Crystal record: CePtGa2 (Cmcm)

This crystal was modelled from CePdIn2 (Cmcm) by replacing Pd by Pt, then replacing In by Ga.

Method
We optimised the atoms and lattice with plane-wave PBEsol in VASP, keeping the symmetry. We then ran r2SCAN (VASP) and MS0 (VASP) on the result. For comparison we relaxed it with the machine-learned potential PET-OMat-S.

Computing times, on virtual CPUs of a shared Intel Xeon server
Method | k-points | One run
PBEsol (VASP) | 10×10×6 | 1.8 min on 12 CPUs
r2SCAN (VASP) | 10×10×6 | 4.9 min on 8 CPUs
MS0 (VASP) | 10×10×6 | 5.7 min on 8 CPUs
PET-OMat-S | n/a | under 1 s on 1 CPU
One run is the wall time to compute the 8-atom cell from scratch, at fixed geometry with those k-points, plus any analysis of its bands, orbitals and charges, which differs between methods.

MS0 is the first meta-GGA “made simple”. The density of states is a broadened average over interpolated bands, and can be 20% or more from the value at the Fermi level itself. A review of the runs doubts the density of states, as the average over energy may be far from the value at the Fermi level itself, and can even change the other way.

Structure
The crystal is orthorhombic (Cmcm). Its primitive cell in POSCAR format:
CePtGa2
1.0
2.2358 -5.0235 0
2.2358 5.0235 0
0 0 6.5683
Pt Ga Ce
2 4 2
Direct
0.194 0.806 0.25
0.806 0.194 0.75
0.6261 0.3739 0.0522
0.3739 0.6261 0.9478
0.3739 0.6261 0.5522
0.6261 0.3739 0.4478
0.9034 0.0966 0.25
0.0966 0.9034 0.75

Properties
Property | Method and value
Formation energy (eV/atom) | PBEsol gives −0.853, PET-OMat-S gives −0.854
Volume per atom (Å³) | PBEsol gives 18.44, PET-OMat-S gives 19.33
Bulk modulus (GPa) | PET-OMat-S gives 95
Density of states at E_F (states/eV per atom) | PBEsol gives 1.56, r2SCAN gives 1.12, MS0 gives 0.95

It has no band gap in PBEsol, and the states at the Fermi level are mainly Ce f. In GPAW, PBEsol gives a density of states at E_F of 1.70 states/eV per atom.

Stability
At 0 K, PET-OMat-S finds no imaginary vibration in a supercell of 64 atoms.